Relaxed structures: BN

Biaxial strain was applied to a sheet of BN in its plane. Positive strain is tensile. Only the atoms relaxed in the strained cells.

A sheet of BN, -1.5% biaxial strain in its plane, relaxed in PBEsol (VASP):
2
Lattice="2.4674 0 0 -1.2337 2.1368 0 0 0 13.0038" pbc="T T F"
B 0 0 6.502
N 0 1.425 6.502

A sheet of BN, -0.75% biaxial strain in its plane, relaxed in PBEsol (VASP):
2
Lattice="2.4862 0 0 -1.2431 2.1531 0 0 0 13.0038" pbc="T T F"
B 0 0 6.502
N 0 1.435 6.502

A sheet of BN, +0.75% biaxial strain in its plane, relaxed in PBEsol (VASP):
2
Lattice="2.5237 0 0 -1.2619 2.1856 0 0 0 13.0038" pbc="T T F"
B 0 0 6.502
N 0 1.457 6.502

A sheet of BN, +1.5% biaxial strain in its plane, relaxed in PBEsol (VASP):
2
Lattice="2.5425 0 0 -1.2713 2.2019 0 0 0 13.0038" pbc="T T F"
B 0 0 6.502
N 0 1.468 6.502
